Relaxed structures: Nb3Cu

In Nb3Cu, every Cu atom was replaced by Mn, Ag or Au. Each began in the structure of Nb3Cu, and the atoms and the lattice relaxed within its symmetry.

Nb3Cu (P4/nmm), relaxed in PBEsol:
{"group": "P4/nmm", "origin": 2, "cell": {"a": 3.258, "c": 12.172}, "sites": [["Cu", "2c", 0.25, 0.25, 0.4501], ["Nb", "2c", 0.25, 0.25, 0.2023], ["Nb", "2c", 0.25, 0.25, 0.6684], ["Nb", "2c", 0.25, 0.25, 0.9289]]}

Nb3Cu (P4/nmm), relaxed in HSE06:
{"group": "P4/nmm", "origin": 2, "cell": {"a": 3.285, "c": 12.244}, "sites": [["Cu", "2c", 0.25, 0.25, 0.45], ["Nb", "2c", 0.25, 0.25, 0.2024], ["Nb", "2c", 0.25, 0.25, 0.6714], ["Nb", "2c", 0.25, 0.25, 0.9281]]}

Nb3Cu (P4/nmm), relaxed in HSE12:
{"group": "P4/nmm", "origin": 2, "cell": {"a": 3.287, "c": 12.233}, "sites": [["Cu", "2c", 0.25, 0.25, 0.4501], ["Nb", "2c", 0.25, 0.25, 0.2027], ["Nb", "2c", 0.25, 0.25, 0.6716], ["Nb", "2c", 0.25, 0.25, 0.9277]]}

Nb3Mn (P4/nmm), spin-polarized, not the ground state, relaxed in PBEsol:
{"group": "P4/nmm", "origin": 2, "cell": {"a": 3.162, "c": 12.644}, "sites": [["Mn", "2c", 0.25, 0.25, 0.4448], ["Nb", "2c", 0.25, 0.25, 0.1993], ["Nb", "2c", 0.25, 0.25, 0.6648], ["Nb", "2c", 0.25, 0.25, 0.9337]]}

Nb3Mn (P4/nmm), spin-polarized, not the ground state, relaxed in HSE06:
{"group": "P4/nmm", "origin": 2, "cell": {"a": 3.299, "c": 12.907}, "sites": [["Mn", "2c", 0.25, 0.25, 0.4381], ["Nb", "2c", 0.25, 0.25, 0.1905], ["Nb", "2c", 0.25, 0.25, 0.6862], ["Nb", "2c", 0.25, 0.25, 0.934]]}

Nb3Mn (P4/nmm), spin-polarized, not the ground state, relaxed in HSE12 (doubtful):
{"group": "P4/nmm", "origin": 2, "cell": {"a": 3.328, "c": 12.855}, "sites": [["Mn", "2c", 0.25, 0.25, 0.4367], ["Nb", "2c", 0.25, 0.25, 0.1896], ["Nb", "2c", 0.25, 0.25, 0.6912], ["Nb", "2c", 0.25, 0.25, 0.9337]]}

Nb3Ag (P4/nmm), relaxed in PBEsol:
{"group": "P4/nmm", "origin": 2, "cell": {"a": 3.309, "c": 12.68}, "sites": [["Ag", "2c", 0.25, 0.25, 0.4411], ["Nb", "2c", 0.25, 0.25, 0.1922], ["Nb", "2c", 0.25, 0.25, 0.6884], ["Nb", "2c", 0.25, 0.25, 0.9322]]}

Nb3Ag (P4/nmm), relaxed in HSE06:
{"group": "P4/nmm", "origin": 2, "cell": {"a": 3.337, "c": 12.769}, "sites": [["Ag", "2c", 0.25, 0.25, 0.4401], ["Nb", "2c", 0.25, 0.25, 0.1915], ["Nb", "2c", 0.25, 0.25, 0.6922], ["Nb", "2c", 0.25, 0.25, 0.9321]]}

Nb3Ag (P4/nmm), relaxed in HSE12:
{"group": "P4/nmm", "origin": 2, "cell": {"a": 3.339, "c": 12.747}, "sites": [["Ag", "2c", 0.25, 0.25, 0.4402], ["Nb", "2c", 0.25, 0.25, 0.1918], ["Nb", "2c", 0.25, 0.25, 0.6924], ["Nb", "2c", 0.25, 0.25, 0.9318]]}

Nb3Au (P4/nmm), relaxed in r2SCAN:
{"group": "P4/nmm", "origin": 2, "cell": {"a": 3.357, "c": 12.675}, "sites": [["Au", "2c", 0.25, 0.25, 0.437], ["Nb", "2c", 0.25, 0.25, 0.1926], ["Nb", "2c", 0.25, 0.25, 0.684], ["Nb", "2c", 0.25, 0.25, 0.9322]]}

Nb3Au (P4/nmm), relaxed in PBEsol:
{"group": "P4/nmm", "origin": 2, "cell": {"a": 3.327, "c": 12.565}, "sites": [["Au", "2c", 0.25, 0.25, 0.4373], ["Nb", "2c", 0.25, 0.25, 0.1923], ["Nb", "2c", 0.25, 0.25, 0.6841], ["Nb", "2c", 0.25, 0.25, 0.9323]]}

Nb3Au (P4/nmm), relaxed in HSE06:
{"group": "P4/nmm", "origin": 2, "cell": {"a": 3.347, "c": 12.627}, "sites": [["Au", "2c", 0.25, 0.25, 0.4369], ["Nb", "2c", 0.25, 0.25, 0.192], ["Nb", "2c", 0.25, 0.25, 0.6856], ["Nb", "2c", 0.25, 0.25, 0.9319]]}

Nb3Au (P4/nmm), relaxed in HSE12:
{"group": "P4/nmm", "origin": 2, "cell": {"a": 3.346, "c": 12.618}, "sites": [["Au", "2c", 0.25, 0.25, 0.4371], ["Nb", "2c", 0.25, 0.25, 0.192], ["Nb", "2c", 0.25, 0.25, 0.6857], ["Nb", "2c", 0.25, 0.25, 0.9318]]}

Nb3Au (P4/nmm), held on the lattice of Nb3Cu, relaxed in r2SCAN:
{"group": "P4/nmm", "origin": 2, "cell": {"a": 3.284, "c": 12.282}, "sites": [["Au", "2c", 0.25, 0.25, 0.438], ["Nb", "2c", 0.25, 0.25, 0.192], ["Nb", "2c", 0.25, 0.25, 0.684], ["Nb", "2c", 0.25, 0.25, 0.9327]]}

Nb3Au (P4/nmm), held on the lattice of Nb3Cu, relaxed in PBEsol:
{"group": "P4/nmm", "origin": 2, "cell": {"a": 3.258, "c": 12.172}, "sites": [["Au", "2c", 0.25, 0.25, 0.4381], ["Nb", "2c", 0.25, 0.25, 0.1919], ["Nb", "2c", 0.25, 0.25, 0.6842], ["Nb", "2c", 0.25, 0.25, 0.9328]]}

Nb3Au (P4/nmm), held on the lattice of Nb3Cu, relaxed in HSE06:
{"group": "P4/nmm", "origin": 2, "cell": {"a": 3.285, "c": 12.246}, "sites": [["Au", "2c", 0.25, 0.25, 0.438], ["Nb", "2c", 0.25, 0.25, 0.1918], ["Nb", "2c", 0.25, 0.25, 0.685], ["Nb", "2c", 0.25, 0.25, 0.9323]]}

Nb3Au (P4/nmm), held on the lattice of Nb3Cu, relaxed in HSE12:
{"group": "P4/nmm", "origin": 2, "cell": {"a": 3.287, "c": 12.235}, "sites": [["Au", "2c", 0.25, 0.25, 0.4381], ["Nb", "2c", 0.25, 0.25, 0.1918], ["Nb", "2c", 0.25, 0.25, 0.685], ["Nb", "2c", 0.25, 0.25, 0.9322]]}
